VFe2Rh (I4/mmm)

VFe2Rh was modelled from CrFe2Rh (I4/mmm) by replacing Cr by V.

The geometry is from PBEsol (our DFT code, 420 eV cutoff) under symmetry constraints. Single-point runs followed with LDA (VASP). Values from the machine-learned potential MACE-MPA-0 follow a separate relaxation.

Computing times, on virtual CPUs of a shared AMD EPYC server
Method | k-points | One run
PBEsol (our DFT code) | 14×14×14 | 62 s on 1 CPU
LDA (VASP) | 14×14×14 | not given
r2SCAN (our DFT code) | 14×14×14 | 60 s on 1 CPU
RPA@PBEsol (VASP) | n/a | not given
MACE-MPA-0 | n/a | under 1 s on 1 CPU
PBEsol+DMFT (w2dynamics) | 20×20×20 | not given
One run is the wall time to compute the 4-atom cell from scratch, at fixed geometry with those k-points, plus any analysis of its bands, orbitals and charges, which differs between methods. The RPA's time for a cell covers about twenty starts of its program, on the primitive cell and several k-meshes, which count as one run. DMFT's k-points and times are for primitive cells, which can have fewer atoms, and one run covers its bands and all the iterations of its loop.

A machine-learned potential finds that this structure, once disturbed, distorts and gains at least 17 meV per atom. The Fermi velocity is from interpolated bands, which at times puts it 10 to 20% too low. The density of states is a broadened average over interpolated bands, and can be 20% or more from the value at the Fermi level itself. The spins were started parallel, and another order may lie lower.

The crystal is tetragonal (I4/mmm). Its primitive cell in fractional coordinates:
a, b, c = 4.454, 4.454, 4.454 Å; α, β, γ = 132.67°, 132.67°, 69.17°
V 0 0 0
Fe 0.75 0.25 0.5
Fe 0.25 0.75 0.5
Rh 0.5 0.5 0

Property | Method and value
Formation energy (eV/atom) | MACE-MPA-0 gives −0.146
Spin moment per atom (μB) | LDA gives 0.32
Volume per atom (Å³) | MACE-MPA-0 gives 12.71
Bulk modulus (GPa) | MACE-MPA-0 gives 170
Density of states at E_F (states/eV per atom) | LDA gives 1.19
Mean Fermi velocity (10⁵ m/s) | LDA gives 2.9

The hybrid HSE06 in our DFT code has no result, as its electronic state failed the program's own checks. Dynamical mean-field theory (PBEsol+DMFT in w2dynamics; U = 6.6 eV and J = 0.82 eV on Fe d; U = 4.5 eV and J = 0.67 eV on Rh d; U = 4.9 eV and J = 0.64 eV on V d) describes the paramagnet at 600 K. Such results depend on U and J. The paramagnet is a Fermi liquid. It has a mass enhancement of 1.9 and unscreened d moments of up to 0.8 μB.

At 0 K, PBEsol finds no imaginary vibration at the zone centre, though r2SCAN in our DFT code finds it unstable against strain. The RPA's numerical error is about 5 meV per atom in a crystal with a clear gap and 15 in one without (40 in a magnetic metal), or at times three times that, so it doesn't resolve smaller differences. Its formation energies count from magnetic elements whose own energies can be 0.1 to 0.2 eV per atom off. In RPA@PBEsol (VASP), at the PBEsol geometry and so with some strain energy, this crystal's formation energy from the elements is −0.076 eV/atom.